Computed properties of InAlSn4N2 (P-6m2)

The starting structure is that of Ti2AlN (P6_3/mmc), with half of the Al replaced by In and Ti replaced by Sn in one ordered arrangement.

How was it computed?
The geometry is from PBEsol (420 eV cutoff) under symmetry constraints. Values from the machine-learned potential SevenNet-0 and r2SCAN follow a separate relaxation.

Computing times, on virtual CPUs of a shared Intel Xeon (Granite Rapids) server
Method | k-points | One run
PBEsol | 14×14×2 | 2 min on 1 CPU
r2SCAN | 14×14×2 | 76 s on 1 CPU
SevenNet-0 | n/a | under 1 s on 1 CPU
One run is the wall time to compute the 8-atom cell from scratch, at fixed geometry with those k-points, plus any analysis of its bands, orbitals and charges, which differs between methods.

A machine-learned potential finds that this structure, once disturbed, distorts and gains at least 130 meV per atom. The density of states is a broadened average over interpolated bands, and can be 20% or more from the value at the Fermi level itself.

Where are the atoms?
The crystal is hexagonal (P-6m2). Its primitive cell in extended XYZ format, in Å:
8
Lattice="3.2519 0 0 -1.6259 2.8162 0 0 0 16.8844" pbc="T T T"
N 1.626 0.939 12.563
N 1.626 0.939 4.322
Al 0 0 8.442
In 0 1.877 0
Sn 0 0 13.957
Sn 0 1.877 5.906
Sn 0 1.877 10.978
Sn 0 0 2.928

What does the calculation predict?
Property | PBEsol | SevenNet-0 | r2SCAN
Formation energy (eV/atom) | 0.254 | 0.262 | n/a
Volume per atom (Å³) | 19.33 | 21.58 | 20.37
Density of states at E_F (states/eV per atom) | 0.37 | n/a | 0.29

It has no band gap in PBEsol. With 18×18×3 k-points in place of 14×14×2, PBEsol gives a density of states at E_F of 0.40 states/eV per atom.

What is known of its stability?
At 0 K, SevenNet-0 finds it unstable, with imaginary vibration at the zone centre (down to 32i cm⁻¹). In PBEsol it is unstable against its elements.